Relaxed structures: Si3N4

Biaxial strain was applied to Si3N4 in the (10-10) plane. Positive strain is tensile. The atoms and the rest of the lattice relaxed, so that the only stress is the imposed one.

Si3N4 (P63/m), -0.75% biaxial strain in the (10-10) plane, relaxed in PBEsol (VASP):
{"group": "P2_1/m", "cell": {"a": 7.57, "b": 2.889, "c": 7.645, "beta": 119.67}, "sites": [["N", "2e", 0.0279, 0.75, 0.6988], ["N", "2e", 0.3031, 0.75, 0.3325], ["N", "2e", 0.328, 0.25, 0.0287], ["N", "2e", 0.3339, 0.25, 0.668], ["Si", "2e", 0.1731, 0.25, 0.7682], ["Si", "2e", 0.235, 0.25, 0.4095], ["Si", "2e", 0.4056, 0.75, 0.1734]]}

Si3N4 (P63/m), -1.5% biaxial strain in the (10-10) plane, relaxed in PBEsol (VASP):
{"group": "P2_1/m", "cell": {"a": 7.513, "b": 2.867, "c": 7.662, "beta": 119.35}, "sites": [["N", "2e", 0.0262, 0.75, 0.698], ["N", "2e", 0.3059, 0.75, 0.335], ["N", "2e", 0.3258, 0.25, 0.0279], ["N", "2e", 0.3344, 0.25, 0.6694], ["Si", "2e", 0.1722, 0.25, 0.7688], ["Si", "2e", 0.2376, 0.25, 0.4127], ["Si", "2e", 0.4047, 0.75, 0.173]]}

Si3N4 (P63/m), -2.25% biaxial strain in the (10-10) plane, relaxed in PBEsol (VASP):
{"group": "P2_1/m", "cell": {"a": 7.455, "b": 2.846, "c": 7.679, "beta": 119.01}, "sites": [["N", "2e", 0.0244, 0.75, 0.6972], ["N", "2e", 0.3087, 0.75, 0.3375], ["N", "2e", 0.3236, 0.25, 0.0272], ["N", "2e", 0.335, 0.25, 0.6709], ["Si", "2e", 0.1712, 0.25, 0.7696], ["Si", "2e", 0.2401, 0.25, 0.4159], ["Si", "2e", 0.4038, 0.75, 0.1725]]}

Si3N4 (P63/m), -2.25% biaxial strain in the (10-10) plane, other dimensions held, relaxed in PBEsol (VASP):
{"group": "P2_1/m", "cell": {"a": 7.455, "b": 2.846, "c": 7.584, "beta": 119.44}, "sites": [["N", "2e", 0.0274, 0.25, 0.3344], ["N", "2e", 0.2991, 0.25, 0.9737], ["N", "2e", 0.3279, 0.75, 0.3034], ["N", "2e", 0.3351, 0.75, 0.6695], ["Si", "2e", 0.1733, 0.75, 0.4125], ["Si", "2e", 0.2336, 0.75, 0.8287], ["Si", "2e", 0.4036, 0.25, 0.2332]]}
